Relaxed structures: AuInSSe

In AuInSSe, every In atom was replaced by Al, Sc or Ga. Each began in the structure of AuInSSe, and the atoms and the lattice relaxed within its symmetry.

AuGaSSe (R3m), held on the lattice of AuInSSe, relaxed in PBE (VASP):
{"group": "R3m", "cell": {"a": 3.95, "c": 19.031}, "sites": [["Au", "3a", 0, 0, 0.5014], ["Ga", "3a", 0, 0, 0.9957], ["S", "3a", 0, 0, 0.2543], ["Se", "3a", 0, 0, 0.7486]]}
